Computed properties of YScB4N6 (Cm)

This crystal was built from YScGa4N6 (Cm; itself made from YGa2N3 by substitution) by replacing Ga by B.

VASP relaxed the cell in r2SCAN, with PBE PAW potentials (B, N, Sc_sv, Y_sv), a 520 eV cutoff, Gaussian smearing of 0.02 eV. That geometry also served for the hybrid PBEsol0 (VASP). A copy was also relaxed with PBEsol (Quantum ESPRESSO).

Computing times, on virtual CPUs of a shared Intel Xeon server
Method | k-points | One run
r2SCAN (VASP) | 5×5×5 | not given
PBEsol (Quantum ESPRESSO) | 5×5×5 | 2.8 min on 2 CPUs
mBJ (VASP) | 5×5×5 | not given
PBEsol0 (VASP) | 3×3×3 | not given
One run is the wall time to compute the 12-atom cell from scratch, at fixed geometry with those k-points, plus any analysis of its bands, orbitals and charges, which differs between methods.

A machine-learned potential finds that this structure, once disturbed, distorts and gains at least 98 meV per atom. The PBEsol0 k-mesh misses a band edge, which was reached by a step of 0.24 eV along the r2SCAN bands.

The crystal is monoclinic (Cm). Its primitive cell in extended XYZ format, in Å:
12
Lattice="-4.4791 -0.0084 -2.5047 4.4791 -0.0084 -2.5047 0 -4.4492 -0.0029" pbc="T T T"
N 2.386 -0.741 -1.948
N -2.386 -0.741 -1.948
N -2.455 -2.973 -3.173
N 2.455 -2.973 -3.173
N 0 -0.165 -1.083
N 0 -2.391 -3.993
Sc 0 -2.387 -1.09
B 2.687 -2.243 -1.826
B -2.687 -2.243 -1.826
B -2.809 -0.039 -3.275
B 2.809 -0.039 -3.275
Y 0 -0.18 -3.456

Band gap (eV): r2SCAN gives 2.47, PBEsol0 gives 3.95, PBEsol gives 2.03
Formation energy (eV/atom): r2SCAN gives −1.328, PBEsol gives −1.314
Volume per atom (Å³): r2SCAN gives 8.32, PBEsol gives 8.11
Harmonic-mean electron mass (m_e): r2SCAN gives 1.115, PBEsol gives 1.341

In r2SCAN the gap is indirect; the valence edge is mainly N p; the conduction edge is mainly Sc d and Y d.

At 0 K, the machine-learned potential PET-OMAD-S finds no imaginary vibration at the zone centre.